Na2MgZnAs2 (P-4m2)

The starting structure is that of NaMgSb (P4/nmm), with half of the Mg replaced by Zn and Sb replaced by As in one ordered arrangement.

The geometry is from PBEsol (Quantum ESPRESSO, 45 Ry cutoff) under symmetry constraints. Single-point runs followed with G0W0@LDA (ABINIT). Values from the machine-learned potential PET-MAD-S 1.6 and r2SCAN (GPAW) follow a separate relaxation.

Computing times, on virtual CPUs of a shared server
Method | k-points | One run
PBEsol (Quantum ESPRESSO) | 6×6×4 | not given
r2SCAN (GPAW) | 6×6×4 | 2.6 min on 2 CPUs
HSE06@PBE (GPAW) | 3×3×2 | 26 s on 2 CPUs
G0W0@LDA (ABINIT) | 3×3×2 | not given
PET-MAD-S 1.6 | n/a | 1.2 s on 1 CPU
One run is the wall time to compute the 6-atom cell from scratch, at fixed geometry with those k-points, plus any analysis of its bands, orbitals and charges, which differs between methods.

The G0W0@LDA gap is rough, as its k-mesh is coarse.

data_Na2MgZnAs2
_symmetry_space_group_name_H-M 'P-4m2'
_symmetry_Int_Tables_number 115
_cell_length_a 4.222
_cell_length_b 4.222
_cell_length_c 7.109
_cell_angle_alpha 90
_cell_angle_beta 90
_cell_angle_gamma 90
loop_
_atom_site_label
_atom_site_fract_x
_atom_site_fract_y
_atom_site_fract_z
Na1 0.5 0 0.3583
Mg1 0.5 0.5 0
Zn1 0 0 0
As1 0 0.5 0.2194

Property | Method and value
Band gap (eV) | PBEsol gives 0.52, G0W0@LDA gives 1.03, r2SCAN gives 1.08
Formation energy (eV/atom) | PBEsol gives −0.516, PET-MAD-S 1.6 gives −0.686, r2SCAN gives −0.675
Volume per atom (Å³) | PBEsol gives 21.12, PET-MAD-S 1.6 gives 21.19, r2SCAN gives 21.38
Bulk modulus (GPa) | PET-MAD-S 1.6 gives 41
Shear modulus (GPa) | PET-MAD-S 1.6 gives 28
Highest TO phonon at Γ (cm⁻¹) | PBEsol gives 305, PET-MAD-S 1.6 gives 312

In PBEsol the gap is direct; the valence edge is mainly As p.

At 0 K, PBEsol finds no imaginary vibration at the zone centre.